Relaxed structures: CuAl6

In CuAl6, one Cu atom in 5 was replaced by Co or Ag. All runs used one cell of 35 atoms, in which the atoms and the lattice relaxed.

CuAl6 (I4/mmm), relaxed in PBEsol (VASP):
{"group": "I4/mmm", "cell": {"a": 2.831, "c": 26.784}, "sites": [["Al", "4e", 0, 0, 0.1374], ["Al", "4e", 0, 0, 0.2873], ["Al", "4e", 0, 0, 0.4388], ["Cu", "2a", 0, 0, 0]]}

CuAl6 (I4/mmm), relaxed in SOGGA11 (VASP):
{"group": "I4/mmm", "cell": {"a": 2.88, "c": 27.389}, "sites": [["Al", "4e", 0, 0, 0.1385], ["Al", "4e", 0, 0, 0.2869], ["Al", "4e", 0, 0, 0.4371], ["Cu", "2a", 0, 0, 0]]}

Co substituting for Cu in CuAl6 (I4/mmm), 1 in 5, relaxed in r2SCAN (VASP):
{"group": "I4/m", "cell": {"a": 6.277, "c": 26.66}, "sites": [["Al", "4e", 0, 0, 0.1378], ["Al", "4e", 0, 0, 0.2875], ["Al", "4e", 0, 0, 0.4381], ["Al", "16i", 0.0957, 0.2955, 0.0597], ["Al", "16i", 0.1004, 0.3003, 0.2126], ["Al", "16i", 0.1013, 0.3004, 0.3634], ["Co", "2a", 0, 0, 0], ["Cu", "8h", 0.1031, 0.2959, 0.5]]}

Co substituting for Cu in CuAl6 (I4/mmm), 1 in 5, relaxed in PBEsol (VASP):
{"group": "I4/m", "cell": {"a": 6.311, "c": 26.742}, "sites": [["Al", "4e", 0, 0, 0.1375], ["Al", "4e", 0, 0, 0.2877], ["Al", "4e", 0, 0, 0.4386], ["Al", "16i", 0.0953, 0.2954, 0.059], ["Al", "16i", 0.1005, 0.3004, 0.2124], ["Al", "16i", 0.1014, 0.3005, 0.3637], ["Co", "2a", 0, 0, 0], ["Cu", "8h", 0.1031, 0.2953, 0.5]]}

Co substituting for Cu in CuAl6 (I4/mmm), 1 in 5, relaxed in SOGGA11 (VASP):
{"group": "I4/m", "cell": {"a": 6.418, "c": 27.329}, "sites": [["Al", "4e", 0, 0, 0.139], ["Al", "4e", 0, 0, 0.2873], ["Al", "4e", 0, 0, 0.4367], ["Al", "16i", 0.0948, 0.2941, 0.0604], ["Al", "16i", 0.101, 0.3005, 0.2129], ["Al", "16i", 0.1022, 0.3007, 0.363], ["Co", "2a", 0, 0, 0], ["Cu", "8h", 0.1023, 0.2952, 0.5]]}

Ag substituting for Cu in CuAl6 (I4/mmm), 1 in 5, relaxed in r2SCAN (VASP):
{"group": "I4/m", "cell": {"a": 6.314, "c": 26.908}, "sites": [["Ag", "2a", 0, 0, 0], ["Al", "4e", 0, 0, 0.1384], ["Al", "4e", 0, 0, 0.2867], ["Al", "4e", 0, 0, 0.4379], ["Al", "16i", 0.0993, 0.3, 0.2131], ["Al", "16i", 0.1012, 0.2986, 0.3609], ["Al", "16i", 0.1032, 0.3069, 0.0646], ["Cu", "8h", 0.0966, 0.3002, 0.5]]}

Ag substituting for Cu in CuAl6 (I4/mmm), 1 in 5, relaxed in PBEsol (VASP):
{"group": "I4/m", "cell": {"a": 6.351, "c": 26.948}, "sites": [["Ag", "2a", 0, 0, 0], ["Al", "4e", 0, 0, 0.1379], ["Al", "4e", 0, 0, 0.2869], ["Al", "4e", 0, 0, 0.439], ["Al", "16i", 0.0992, 0.3, 0.2129], ["Al", "16i", 0.1014, 0.2986, 0.3615], ["Al", "16i", 0.1034, 0.3072, 0.0636], ["Cu", "8h", 0.0983, 0.301, 0.5]]}

Ag substituting for Cu in CuAl6 (I4/mmm), 1 in 5, relaxed in SOGGA11 (VASP):
{"group": "I4/m", "cell": {"a": 6.457, "c": 27.549}, "sites": [["Ag", "2a", 0, 0, 0], ["Al", "4e", 0, 0, 0.1388], ["Al", "4e", 0, 0, 0.2866], ["Al", "4e", 0, 0, 0.4372], ["Al", "16i", 0.0992, 0.3001, 0.2133], ["Al", "16i", 0.1016, 0.2985, 0.3607], ["Al", "16i", 0.1028, 0.3064, 0.0649], ["Cu", "8h", 0.0972, 0.2999, 0.5]]}
